Relaxed structures: Sc4RhGa3

Films of Sc4RhGa3 with (110) faces were cut to different thicknesses. Each has the bulk's composition, and bare surfaces. The in-plane lattice was held at the bulk's, and all atoms relaxed.

Sc4RhGa3 (P4/mmm), relaxed in PBEsol:
{"group": "P4/mmm", "cell": {"a": 3.288, "c": 13.071}, "sites": [["Ga", "1d", 0.5, 0.5, 0.5], ["Ga", "2h", 0.5, 0.5, 0.2425], ["Rh", "1c", 0.5, 0.5, 0], ["Sc", "2g", 0, 0, 0.1166], ["Sc", "2g", 0, 0, 0.3714]]}

The (110) surface of Sc4RhGa3 (P4/mmm), 4.7 Å film, relaxed in r2SCAN:
16
Lattice="13.2137 0 0 0 4.686 0 0 0 15.3252" pbc="T T F"
Sc 4.983 2.343 6.328
Sc 8.231 2.343 6.328
Ga 6.607 0 6.428
Ga 3.293 0 6.507
Ga 9.921 0 6.507
Sc 1.539 2.343 6.491
Sc 11.675 2.343 6.491
Rh 0 0 6.732
Rh 0 2.343 8.593
Sc 1.539 0 8.834
Sc 11.675 0 8.834
Ga 3.293 2.343 8.819
Ga 9.921 2.343 8.819
Ga 6.607 2.343 8.897
Sc 4.983 0 8.998
Sc 8.231 0 8.998

The (110) surface of Sc4RhGa3 (P4/mmm), 4.7 Å film, relaxed in PBEsol:
16
Lattice="13.0773 0 0 0 4.6481 0 0 0 15.3252" pbc="T T F"
Sc 4.936 2.324 6.322
Sc 8.141 2.324 6.322
Ga 6.539 0 6.497
Sc 1.525 2.324 6.491
Sc 11.552 2.324 6.491
Ga 3.272 0 6.56
Ga 9.805 0 6.56
Rh 0 0 6.751
Rh 0 2.324 8.575
Sc 1.525 0 8.834
Sc 11.552 0 8.834
Ga 3.272 2.324 8.765
Ga 6.539 2.324 8.829
Ga 9.805 2.324 8.765
Sc 4.936 0 9.003
Sc 8.141 0 9.003

The (110) surface of Sc4RhGa3 (P4/mmm), 7.0 Å film, relaxed in r2SCAN:
24
Lattice="13.2137 0 0 0 4.686 0 0 0 17.6505" pbc="T T F"
Ga 3.199 0 6.363
Ga 6.607 0 6.427
Ga 10.015 0 6.363
Sc 1.534 2.343 6.446
Sc 11.68 2.343 6.446
Sc 4.898 2.343 6.492
Sc 8.316 2.343 6.492
Rh 0 0 6.69
Sc 1.503 0 8.825
Sc 4.855 0 8.825
Sc 8.359 0 8.825
Sc 11.711 0 8.825
Rh 0 2.343 8.825
Ga 3.118 2.343 8.825
Ga 6.607 2.343 8.825
Ga 10.096 2.343 8.825
Rh 0 0 10.961
Ga 6.607 0 11.224
Sc 1.534 2.343 11.205
Sc 4.898 2.343 11.158
Sc 8.316 2.343 11.158
Sc 11.68 2.343 11.205
Ga 3.199 0 11.287
Ga 10.015 0 11.287

The (110) surface of Sc4RhGa3 (P4/mmm), 7.0 Å film, relaxed in PBEsol:
24
Lattice="13.0773 0 0 0 4.6481 0 0 0 17.6505" pbc="T T F"
Ga 3.173 0 6.402
Ga 9.905 0 6.402
Ga 6.539 0 6.458
Sc 1.507 2.324 6.461
Sc 4.844 2.324 6.531
Sc 8.234 2.324 6.531
Sc 11.57 2.324 6.461
Rh 0 0 6.702
Sc 1.494 0 8.825
Sc 4.81 0 8.825
Sc 8.267 0 8.825
Sc 11.583 0 8.825
Rh 0 2.324 8.825
Ga 3.083 2.324 8.825
Ga 6.539 2.324 8.825
Ga 9.994 2.324 8.825
Rh 0 0 10.948
Sc 4.844 2.324 11.12
Sc 8.234 2.324 11.12
Ga 3.173 0 11.248
Ga 6.539 0 11.193
Ga 9.905 0 11.248
Sc 1.507 2.324 11.189
Sc 11.57 2.324 11.189

The (110) surface of Sc4RhGa3 (P4/mmm), 9.3 Å film, relaxed in r2SCAN:
32
Lattice="13.2137 0 0 0 4.686 0 0 0 19.9757" pbc="T T F"
Ga 3.233 0 6.372
Ga 6.607 0 6.431
Ga 9.981 0 6.372
Sc 1.536 2.343 6.428
Sc 4.91 2.343 6.443
Sc 8.303 2.343 6.443
Sc 11.678 2.343 6.428
Rh 0 0 6.699
Sc 1.516 0 8.801
Sc 11.697 0 8.801
Rh 0 2.343 8.779
Ga 3.145 2.343 8.775
Ga 6.607 2.343 8.783
Ga 10.068 2.343 8.775
Sc 4.874 0 8.87
Sc 8.34 0 8.87
Sc 4.874 2.343 11.106
Sc 8.34 2.343 11.106
Rh 0 0 11.197
Ga 3.145 0 11.201
Ga 6.607 0 11.192
Ga 10.068 0 11.201
Sc 1.516 2.343 11.175
Sc 11.697 2.343 11.175
Rh 0 2.343 13.277
Sc 1.536 0 13.548
Sc 4.91 0 13.533
Sc 8.303 0 13.533
Sc 11.678 0 13.548
Ga 6.607 2.343 13.545
Ga 3.233 2.343 13.604
Ga 9.981 2.343 13.604

The (110) surface of Sc4RhGa3 (P4/mmm), 9.3 Å film, relaxed in PBEsol:
32
Lattice="13.0773 0 0 0 4.6481 0 0 0 19.9757" pbc="T T F"
Ga 3.209 0 6.437
Ga 9.868 0 6.437
Ga 6.539 0 6.5
Sc 1.512 2.324 6.453
Sc 4.859 2.324 6.453
Sc 8.219 2.324 6.453
Sc 11.565 2.324 6.453
Rh 0 0 6.726
Sc 1.507 0 8.821
Sc 11.571 0 8.821
Rh 0 2.324 8.782
Ga 3.121 2.324 8.767
Ga 6.539 2.324 8.765
Ga 9.956 2.324 8.767
Sc 4.829 0 8.897
Sc 8.249 0 8.897
Sc 4.829 2.324 11.079
Sc 8.249 2.324 11.079
Rh 0 0 11.193
Ga 3.121 0 11.208
Ga 6.539 0 11.211
Ga 9.956 0 11.208
Sc 1.507 2.324 11.155
Sc 11.571 2.324 11.155
Rh 0 2.324 13.249
Sc 1.512 0 13.522
Sc 4.859 0 13.523
Sc 8.219 0 13.523
Sc 11.565 0 13.522
Ga 3.209 2.324 13.539
Ga 6.539 2.324 13.476
Ga 9.868 2.324 13.539

The (110) surface of Sc4RhGa3 (P4/mmm), 11.6 Å film, relaxed in r2SCAN:
40
Lattice="13.2137 0 0 0 4.686 0 0 0 22.301" pbc="T T F"
Ga 3.233 0 6.344
Ga 9.98 0 6.344
Ga 6.607 0 6.36
Sc 1.536 2.343 6.444
Sc 4.918 2.343 6.413
Sc 8.296 2.343 6.413
Sc 11.678 2.343 6.444
Rh 0 0 6.698
Sc 1.528 0 8.791
Sc 4.897 0 8.834
Sc 8.316 0 8.834
Sc 11.685 0 8.791
Rh 0 2.343 8.804
Ga 3.187 2.343 8.79
Ga 6.607 2.343 8.793
Ga 10.027 2.343 8.79
Rh 0 0 11.15
Ga 3.169 0 11.15
Ga 6.607 0 11.15
Ga 10.045 0 11.15
Sc 1.532 2.343 11.15
Sc 4.889 2.343 11.15
Sc 8.325 2.343 11.15
Sc 11.681 2.343 11.15
Sc 1.528 0 13.51
Sc 4.897 0 13.467
Sc 8.316 0 13.467
Sc 11.685 0 13.51
Rh 0 2.343 13.497
Ga 3.187 2.343 13.511
Ga 6.607 2.343 13.508
Ga 10.027 2.343 13.511
Rh 0 0 15.603
Ga 6.607 0 15.941
Sc 1.536 2.343 15.857
Sc 4.918 2.343 15.888
Sc 8.296 2.343 15.888
Sc 11.678 2.343 15.857
Ga 3.233 0 15.957
Ga 9.98 0 15.957

The (110) surface of Sc4RhGa3 (P4/mmm), 11.6 Å film, relaxed in PBEsol:
40
Lattice="13.0773 0 0 0 4.6481 0 0 0 22.301" pbc="T T F"
Ga 3.206 0 6.414
Ga 6.539 0 6.438
Ga 9.871 0 6.414
Sc 4.866 2.324 6.444
Sc 8.212 2.324 6.444
Sc 1.513 2.324 6.479
Sc 11.564 2.324 6.479
Rh 0 0 6.735
Sc 1.518 0 8.817
Sc 11.559 0 8.817
Rh 0 2.324 8.817
Ga 3.16 2.324 8.803
Ga 6.539 2.324 8.801
Ga 9.918 2.324 8.803
Sc 4.85 0 8.862
Sc 8.228 0 8.862
Rh 0 0 11.15
Ga 3.142 0 11.15
Ga 6.539 0 11.15
Ga 9.936 0 11.15
Sc 1.522 2.324 11.15
Sc 4.841 2.324 11.15
Sc 8.236 2.324 11.15
Sc 11.555 2.324 11.15
Sc 4.85 0 13.439
Sc 8.228 0 13.439
Sc 1.518 0 13.484
Sc 11.559 0 13.484
Rh 0 2.324 13.484
Ga 3.16 2.324 13.498
Ga 6.539 2.324 13.5
Ga 9.918 2.324 13.498
Rh 0 0 15.566
Sc 1.513 2.324 15.822
Sc 11.564 2.324 15.822
Ga 3.206 0 15.887
Ga 6.539 0 15.863
Ga 9.871 0 15.887
Sc 4.866 2.324 15.857
Sc 8.212 2.324 15.857
